Relaxed structures: Rb3RhH6

A uniaxial stress strained Rb3RhH6 along [110]. Positive strain is tensile. Indices refer to the conventional cell of the ordered crystal (Fm-3m). The atoms and the rest of the lattice relaxed, so that the only stress is the imposed one.

Rb3RhH6 (Fm-3m), -0.8% uniaxial strain along [110], relaxed in r2SCAN (our DFT code):
{"group": "Immm", "cell": {"a": 6.099, "b": 6.167, "c": 8.705}, "sites": [["H", "4i", 0, 0, 0.3087], ["H", "8n", 0.1928, 0.1909, 0.5], ["Rb", "2a", 0, 0, 0], ["Rb", "4j", 0, 0.5, 0.2495], ["Rh", "2c", 0, 0, 0.5]]}

Rb3RhH6 (Fm-3m), -0.8% uniaxial strain along [110], relaxed in PBEsol (our DFT code):
{"group": "Immm", "cell": {"a": 6.045, "b": 6.112, "c": 8.627}, "sites": [["H", "4i", 0, 0, 0.3073], ["H", "8n", 0.1942, 0.1924, 0.5], ["Rb", "2a", 0, 0, 0], ["Rb", "4j", 0, 0.5, 0.2494], ["Rh", "2c", 0, 0, 0.5]]}

Rb3RhH6 (Fm-3m), -0.8% uniaxial strain along [110], relaxed in WC (SIESTA):
{"group": "Immm", "cell": {"a": 6.048, "b": 6.122, "c": 8.631}, "sites": [["H", "4i", 0, 0, 0.3068], ["H", "8n", 0.1947, 0.1927, 0.5], ["Rb", "2a", 0, 0, 0], ["Rb", "4j", 0, 0.5, 0.2492], ["Rh", "2c", 0, 0, 0.5]]}

Rb3RhH6 (Fm-3m), -1.6% uniaxial strain along [110], relaxed in r2SCAN (our DFT code):
{"group": "Immm", "cell": {"a": 6.05, "b": 6.187, "c": 8.716}, "sites": [["H", "4i", 0, 0, 0.309], ["H", "8n", 0.1941, 0.1903, 0.5], ["Rb", "2a", 0, 0, 0], ["Rb", "4j", 0, 0.5, 0.249], ["Rh", "2c", 0, 0, 0.5]]}

Rb3RhH6 (Fm-3m), -1.6% uniaxial strain along [110], relaxed in PBEsol (our DFT code):
{"group": "Immm", "cell": {"a": 5.996, "b": 6.132, "c": 8.638}, "sites": [["H", "4i", 0, 0, 0.3075], ["H", "8n", 0.1955, 0.1918, 0.5], ["Rb", "2a", 0, 0, 0], ["Rb", "4j", 0, 0.5, 0.2488], ["Rh", "2c", 0, 0, 0.5]]}

Rb3RhH6 (Fm-3m), -1.6% uniaxial strain along [110], relaxed in WC (SIESTA):
{"group": "Immm", "cell": {"a": 6.0, "b": 6.145, "c": 8.646}, "sites": [["H", "4i", 0, 0, 0.3071], ["H", "8n", 0.196, 0.192, 0.5], ["Rb", "2a", 0, 0, 0], ["Rb", "4j", 0, 0.5, 0.2486], ["Rh", "2c", 0, 0, 0.5]]}

Rb3RhH6 (Fm-3m), -2.4% uniaxial strain along [110], relaxed in r2SCAN (our DFT code):
{"group": "Immm", "cell": {"a": 6.001, "b": 6.209, "c": 8.728}, "sites": [["H", "4i", 0, 0, 0.3091], ["H", "8n", 0.1954, 0.1897, 0.5], ["Rb", "2a", 0, 0, 0], ["Rb", "4j", 0, 0.5, 0.2486], ["Rh", "2c", 0, 0, 0.5]]}

Rb3RhH6 (Fm-3m), -2.4% uniaxial strain along [110], relaxed in PBEsol (our DFT code):
{"group": "Immm", "cell": {"a": 5.947, "b": 6.154, "c": 8.65}, "sites": [["H", "4i", 0, 0, 0.3077], ["H", "8n", 0.1969, 0.1911, 0.5], ["Rb", "2a", 0, 0, 0], ["Rb", "4j", 0, 0.5, 0.2483], ["Rh", "2c", 0, 0, 0.5]]}

Rb3RhH6 (Fm-3m), -2.4% uniaxial strain along [110], relaxed in WC (SIESTA):
{"group": "Immm", "cell": {"a": 5.951, "b": 6.165, "c": 8.656}, "sites": [["H", "4i", 0, 0, 0.3073], ["H", "8n", 0.1974, 0.1915, 0.5], ["Rb", "2a", 0, 0, 0], ["Rb", "4j", 0, 0.5, 0.2479], ["Rh", "2c", 0, 0, 0.5]]}

Rb3RhH6 (Fm-3m), -2.4% uniaxial strain along [110], other dimensions held, relaxed in r2SCAN (our DFT code):
{"group": "Immm", "cell": {"a": 6.001, "b": 6.148, "c": 8.695}, "sites": [["H", "4i", 0, 0, 0.3086], ["H", "8n", 0.1953, 0.1912, 0.5], ["Rb", "2a", 0, 0, 0], ["Rb", "4j", 0, 0.5, 0.2492], ["Rh", "2c", 0, 0, 0.5]]}

Rb3RhH6 (Fm-3m), -2.4% uniaxial strain along [110], other dimensions held, relaxed in PBEsol (our DFT code):
{"group": "Immm", "cell": {"a": 5.947, "b": 6.093, "c": 8.617}, "sites": [["H", "4i", 0, 0, 0.3072], ["H", "8n", 0.1967, 0.1927, 0.5], ["Rb", "2a", 0, 0, 0], ["Rb", "4j", 0, 0.5, 0.249], ["Rh", "2c", 0, 0, 0.5]]}

Rb3RhH6 (Fm-3m), -2.4% uniaxial strain along [110], other dimensions held, relaxed in WC (SIESTA):
{"group": "Immm", "cell": {"a": 5.951, "b": 6.097, "c": 8.623}, "sites": [["H", "4i", 0, 0, 0.3067], ["H", "8n", 0.1972, 0.1932, 0.5], ["Rb", "2a", 0, 0, 0], ["Rb", "4j", 0, 0.5, 0.2486], ["Rh", "2c", 0, 0, 0.5]]}
